Relaxed structures: TiNbGe4

In TiNbGe4, one Ti atom in 5 was replaced by Mg, Sc or Hf. All runs used one cell of 30 atoms, in which the atoms and the lattice relaxed.

TiNbGe4 (C2), relaxed in PBE:
{"group": "C2", "cell": {"a": 3.711, "b": 14.386, "c": 3.749, "beta": 90.07}, "sites": [["Ge", "2a", 0, 0.2521, 0], ["Ge", "2a", 0, 0.5598, 0], ["Ge", "2b", 0, 0.4336, 0.5], ["Ge", "2b", 0, 0.7523, 0.5], ["Nb", "2b", 0, 0.1068, 0.5], ["Ti", "2a", 0, 0.8954, 0]]}

Mg substituting for Ti in TiNbGe4 (C2), 1 in 5, relaxed in PBE:
30
Lattice="3.7577 -7.4924 0 -3.7545 -1.8715 -7.2123 3.7545 1.8715 -7.2123" pbc="T T T"
Nb 1.855 -3.758 -12.886
Ge 3.779 -7.474 -10.807
Ge 1.879 -5.619 -10.78
Ge -0.02 -3.764 -10.807
Ge 3.76 -3.761 -10.802
Ge 1.884 -1.88 -10.801
Ti -0.042 -5.605 -8.734
Ti 3.801 -5.633 -8.734
Ti 3.73 -1.909 -8.74
Mg 0.001 -1.873 -8.607
Ge -1.917 -3.786 -8.156
Ge 5.634 -3.748 -8.154
Ge 1.918 0.04 -8.156
Ge 1.863 -7.436 -8.148
Ge 1.896 -3.802 -8.148
Ge 0.001 -7.47 -6.34
Ge 3.774 -7.467 -6.341
Ge -0.015 -3.771 -6.341
Ge 3.758 -3.768 -6.34
Ge 3.755 -0.001 -6.34
Nb 1.879 -5.619 -5.672
Nb 5.659 -5.609 -5.674
Nb -1.885 -1.86 -5.69
Nb 1.886 -1.885 -5.69
Ge 1.891 -7.481 -3.591
Ge 3.754 -5.606 -3.59
Ge 1.868 -3.757 -3.591
Ge 0.001 -1.873 -3.591
Ge 1.871 0.005 -3.589
Ti 3.783 -7.457 -1.528

Sc substituting for Ti in TiNbGe4 (C2), 1 in 5, relaxed in PBE:
30
Lattice="3.7554 -7.457 0 -3.7516 -1.8623 -7.2316 3.7516 1.8623 -7.2316" pbc="T T T"
Nb 1.874 -3.742 -12.923
Ge 3.76 -7.448 -10.839
Ge 1.878 -5.592 -10.811
Ge -0.003 -3.737 -10.839
Ge 3.756 -3.734 -10.823
Ge 1.886 -1.866 -10.84
Ti -0.019 -5.585 -8.754
Ti 3.776 -5.599 -8.754
Ti 3.739 -1.884 -8.756
Sc 0.001 -1.864 -8.686
Ge 1.858 -7.412 -8.172
Ge -1.91 -3.765 -8.167
Ge 1.899 -3.773 -8.172
Ge 5.63 -3.73 -8.191
Ge 1.911 0.037 -8.167
Ge 0.002 -7.445 -6.366
Ge 3.761 -7.435 -6.363
Ge -0.004 -3.75 -6.363
Ge 3.755 -3.74 -6.366
Ge 3.752 -0.002 -6.345
Nb 1.878 -5.592 -5.675
Nb 5.634 -5.58 -5.691
Nb -1.873 -1.855 -5.697
Nb 1.875 -1.873 -5.697
Ge 1.881 -7.455 -3.587
Ge 3.752 -5.588 -3.592
Ge 1.876 -3.73 -3.587
Ge 0.001 -1.864 -3.594
Ge 1.867 0 -3.608
Ti 3.769 -7.439 -1.525

Hf substituting for Ti in TiNbGe4 (C2), 1 in 5, relaxed in PBE:
30
Lattice="3.7632 -7.4582 0 -3.7568 -1.8613 -7.2224 3.7568 1.8613 -7.2224" pbc="T T T"
Nb 1.884 -3.74 -12.908
Ge 3.764 -7.441 -10.833
Ge 1.883 -5.593 -10.799
Ge 0.001 -3.745 -10.833
Ge 3.763 -3.736 -10.807
Ge 1.896 -1.866 -10.833
Ti -0.014 -5.586 -8.744
Ti 3.779 -5.6 -8.744
Hf 0.001 -1.864 -8.698
Ti 3.742 -1.882 -8.742
Ge 1.859 -7.405 -8.164
Ge -1.915 -3.772 -8.154
Ge 1.907 -3.781 -8.164
Ge 5.64 -3.732 -8.187
Ge 1.918 0.044 -8.154
Ge 0.003 -7.453 -6.356
Ge 3.763 -3.733 -6.356
Ge 3.766 -7.438 -6.342
Ge 0 -3.748 -6.342
Ge 3.758 -0.003 -6.321
Nb 1.883 -5.593 -5.671
Nb 5.639 -5.585 -5.686
Nb -1.87 -1.857 -5.688
Nb 1.873 -1.871 -5.688
Ge 1.888 -7.457 -3.58
Ge 3.76 -5.589 -3.584
Ge 1.878 -3.729 -3.58
Ge 0.001 -1.864 -3.583
Ge 1.863 0 -3.61
Ti 3.781 -7.443 -1.519
